Relaxed structures: Cs2Rb2TeSe

The Se and Te atoms of Cs2Rb2TeSe were arranged in different patterns on the sites that they share. All patterns used one cell of 24 atoms with 8 of these sites, and the atoms and the lattice relaxed.

Cs2Rb2TeSe (C2/c), Imma order, relaxed in r2SCAN (VASP):
{"group": "C2/c", "cell": {"a": 12.047, "b": 16.939, "c": 8.51, "beta": 134.94}, "sites": [["Cs", "8f", 0.236, 0.5, 0.236], ["Rb", "8f", 0.25, 0.25, 0.2353], ["Se", "4e", 0, 0.368, 0.75], ["Te", "4e", 0, 0.1323, 0.25]]}

Cs2Rb2TeSe (started in C2/c), Imma order, relaxed in PBEsol (GPAW) (doubtful: it relaxed to a cell whose proportions differ from the given one's by over 8%):
{"group": "Imma", "cell": {"a": 8.369, "b": 8.379, "c": 16.675}, "sites": [["Cs", "8g", 0.25, 0.0136, 0.25], ["Rb", "8f", 0.2362, 0, 0.5], ["Se", "4e", 0, 0.25, 0.3811], ["Te", "4e", 0, 0.25, 0.8814]]}

Cs2Rb2TeSe (Aem2), relaxed in PBEsol (GPAW) (doubtful: it relaxed to a cell whose proportions differ from the given one's by over 8%):
{"group": "Aem2", "cell": {"a": 11.822, "b": 11.835, "c": 16.714}, "sites": [["Cs", "4c", 0.0056, 0.25, 0.7549], ["Cs", "4c", 0.4917, 0.25, 0.7451], ["Cs", "8d", 0.241, 0.0068, 0.75], ["Rb", "4c", 0.0058, 0.25, 0.4958], ["Rb", "4c", 0.4919, 0.25, 0.5045], ["Rb", "8d", 0.2401, 0.0069, 0.5], ["Se", "4a", 0, 0, 0.3807], ["Se", "4c", 0.2431, 0.25, 0.6189], ["Te", "4b", 0.5, 0, 0.3815], ["Te", "4c", 0.2456, 0.25, 0.1187]]}

Cs2Rb2TeSe (P21/m), relaxed in PBEsol (GPAW) (doubtful: it relaxed to a cell whose proportions differ from the given one's by over 8%):
{"group": "P2_1/m", "cell": {"a": 8.377, "b": 5.915, "c": 11.8, "beta": 90.02}, "sites": [["Cs", "2e", 0.0098, 0.75, 0.3657], ["Cs", "2e", 0.0099, 0.25, 0.1161], ["Rb", "2e", 0.4908, 0.75, 0.365], ["Rb", "2e", 0.4915, 0.25, 0.1152], ["Se", "2e", 0.2614, 0.75, 0.1191], ["Te", "2e", 0.263, 0.75, 0.6305]]}
